Relaxed structures: LiICl2

Hydrostatic pressure was applied to LiICl2. The atoms and the lattice relaxed at each pressure.

LiICl2 (P63/mmc), relaxed in vdW-DF-cx (VASP):
{"group": "P6_3/mmc", "cell": {"a": 3.997, "c": 15.309}, "sites": [["Cl", "4f", "1/3", "2/3", 0.0818], ["I", "2c", "1/3", "2/3", 0.25], ["Li", "2a", 0, 0, 0]]}

LiICl2 (P63/mmc), relaxed in rSCAN (GPAW):
{"group": "P6_3/mmc", "cell": {"a": 4.047, "c": 15.303}, "sites": [["Cl", "4f", "1/3", "2/3", 0.0816], ["I", "2c", "1/3", "2/3", 0.25], ["Li", "2a", 0, 0, 0]]}

LiICl2 (P63/mmc), relaxed in LDA (SIESTA):
{"group": "P6_3/mmc", "cell": {"a": 3.911, "c": 15.084}, "sites": [["Cl", "4f", "1/3", "2/3", 0.0795], ["I", "2c", "1/3", "2/3", 0.25], ["Li", "2a", 0, 0, 0]]}

LiICl2 (P63/mmc), at 0.5 GPa, relaxed in HSE06 (VASP):
{"group": "P6_3/mmc", "cell": {"a": 4.037, "c": 15.193}, "sites": [["Cl", "4f", "1/3", "2/3", 0.0824], ["I", "2c", "1/3", "2/3", 0.25], ["Li", "2a", 0, 0, 0]]}

LiICl2 (P63/mmc), at 0.5 GPa, relaxed in PBEsol (GPAW):
{"group": "P6_3/mmc", "cell": {"a": 3.963, "c": 15.134}, "sites": [["Cl", "4f", "1/3", "2/3", 0.081], ["I", "2c", "1/3", "2/3", 0.25], ["Li", "2a", 0, 0, 0]]}

LiICl2 (P63/mmc), at 0.5 GPa, relaxed in r2SCAN (VASP):
{"group": "P6_3/mmc", "cell": {"a": 3.999, "c": 15.252}, "sites": [["Cl", "4f", "1/3", "2/3", 0.0817], ["I", "2c", "1/3", "2/3", 0.25], ["Li", "2a", 0, 0, 0]]}

LiICl2 (P63/mmc), at 0.5 GPa, relaxed in rSCAN (GPAW):
{"group": "P6_3/mmc", "cell": {"a": 4.002, "c": 15.274}, "sites": [["Cl", "4f", "1/3", "2/3", 0.0816], ["I", "2c", "1/3", "2/3", 0.25], ["Li", "2a", 0, 0, 0]]}

LiICl2 (P63/mmc), at 0.5 GPa, relaxed in LDA (SIESTA):
{"group": "P6_3/mmc", "cell": {"a": 3.875, "c": 15.064}, "sites": [["Cl", "4f", "1/3", "2/3", 0.0797], ["I", "2c", "1/3", "2/3", 0.25], ["Li", "2a", 0, 0, 0]]}

LiICl2 (P63/mmc), at 1 GPa, relaxed in HSE06 (VASP):
{"group": "P6_3/mmc", "cell": {"a": 3.992, "c": 15.166}, "sites": [["Cl", "4f", "1/3", "2/3", 0.0824], ["I", "2c", "1/3", "2/3", 0.25], ["Li", "2a", 0, 0, 0]]}

LiICl2 (P63/mmc), at 1 GPa, relaxed in PBEsol (GPAW):
{"group": "P6_3/mmc", "cell": {"a": 3.923, "c": 15.113}, "sites": [["Cl", "4f", "1/3", "2/3", 0.0811], ["I", "2c", "1/3", "2/3", 0.25], ["Li", "2a", 0, 0, 0]]}

LiICl2 (P63/mmc), at 1 GPa, relaxed in r2SCAN (VASP):
{"group": "P6_3/mmc", "cell": {"a": 3.959, "c": 15.223}, "sites": [["Cl", "4f", "1/3", "2/3", 0.0817], ["I", "2c", "1/3", "2/3", 0.25], ["Li", "2a", 0, 0, 0]]}

LiICl2 (P63/mmc), at 1 GPa, relaxed in rSCAN (GPAW):
{"group": "P6_3/mmc", "cell": {"a": 3.962, "c": 15.246}, "sites": [["Cl", "4f", "1/3", "2/3", 0.0817], ["I", "2c", "1/3", "2/3", 0.25], ["Li", "2a", 0, 0, 0]]}

LiICl2 (P63/mmc), at 1 GPa, relaxed in LDA (SIESTA):
{"group": "P6_3/mmc", "cell": {"a": 3.842, "c": 15.046}, "sites": [["Cl", "4f", "1/3", "2/3", 0.0798], ["I", "2c", "1/3", "2/3", 0.25], ["Li", "2a", 0, 0, 0]]}

LiICl2 (P63/mmc), at 2 GPa, relaxed in HSE06 (VASP):
{"group": "P6_3/mmc", "cell": {"a": 3.917, "c": 15.109}, "sites": [["Cl", "4f", "1/3", "2/3", 0.0824], ["I", "2c", "1/3", "2/3", 0.25], ["Li", "2a", 0, 0, 0]]}

LiICl2 (P63/mmc), at 2 GPa, relaxed in PBEsol (GPAW):
{"group": "P6_3/mmc", "cell": {"a": 3.857, "c": 15.071}, "sites": [["Cl", "4f", "1/3", "2/3", 0.0812], ["I", "2c", "1/3", "2/3", 0.25], ["Li", "2a", 0, 0, 0]]}

LiICl2 (P63/mmc), at 2 GPa, relaxed in r2SCAN (VASP):
{"group": "P6_3/mmc", "cell": {"a": 3.897, "c": 15.166}, "sites": [["Cl", "4f", "1/3", "2/3", 0.0817], ["I", "2c", "1/3", "2/3", 0.25], ["Li", "2a", 0, 0, 0]]}

LiICl2 (P63/mmc), at 2 GPa, relaxed in vdW-DF-cx (VASP):
{"group": "P6_3/mmc", "cell": {"a": 3.849, "c": 15.195}, "sites": [["Cl", "4f", "1/3", "2/3", 0.0819], ["I", "2c", "1/3", "2/3", 0.25], ["Li", "2a", 0, 0, 0]]}

LiICl2 (P63/mmc), at 2 GPa, relaxed in rSCAN (GPAW):
{"group": "P6_3/mmc", "cell": {"a": 3.896, "c": 15.194}, "sites": [["Cl", "4f", "1/3", "2/3", 0.0817], ["I", "2c", "1/3", "2/3", 0.25], ["Li", "2a", 0, 0, 0]]}

LiICl2 (P63/mmc), at 2 GPa, relaxed in LDA (SIESTA):
{"group": "P6_3/mmc", "cell": {"a": 3.782, "c": 15.023}, "sites": [["Cl", "4f", "1/3", "2/3", 0.08], ["I", "2c", "1/3", "2/3", 0.25], ["Li", "2a", 0, 0, 0]]}
